Crystal record: W2MoC2Si (Amm2)

The starting structure is that of WC (P-6m2), with 1/3 of the W replaced by Mo and 1/3 of the C replaced by Si in one ordered arrangement.

How was it computed?
PBE: plane-wave DFT (Quantum ESPRESSO), gave the structure
PET-MAD-S 1.6: machine-learned potential, relaxed for itself

Computing times, on virtual CPUs of a shared server
Method | k-points | One run
PBE (Quantum ESPRESSO) | 12×11×11 | 2.3 min on 8 CPUs
PET-MAD-S 1.6 | n/a | under 1 s on 1 CPU
One run is the wall time to compute the 6-atom cell from scratch, at fixed geometry with those k-points, plus any analysis of its bands, orbitals and charges, which differs between methods.

The density of states is a broadened average over interpolated bands, and can be 20% or more from the value at the Fermi level itself. The formation energy's elemental references include diamond-cubic C. The k-mesh alone can make changes of about 3% in the density of states, so its trend here is hardly resolved.

What does the calculation predict?
Formation energy (eV/atom): PBE gives −0.030, PET-MAD-S 1.6 gives −0.051
Volume per atom (Å³): PBE gives 12.28, PET-MAD-S 1.6 gives 12.10
Bulk modulus (GPa): PET-MAD-S 1.6 gives 267
Density of states at E_F (states/eV per atom): PBE gives 0.43

It has no band gap in PBE, and the states at the Fermi level are mainly Mo d and W d.

What is known of its stability?
At 0 K, PET-MAD-S 1.6 finds no imaginary vibration in a supercell of 24 atoms.

Where are the atoms?
The crystal is orthorhombic (Amm2). Its primitive cell in POSCAR format:
W2MoC2Si
1.0
0 0 -2.8411
0 2.9437 0
8.8078 -1.4719 0
C Si Mo W
2 1 1 2
Direct
0.5 0.7663 0.5327
0.5 0.1214 0.2428
0.5 0.4362 0.8723
0 0.029 0.058
0 0.3106 0.6213
0 0.6698 0.3397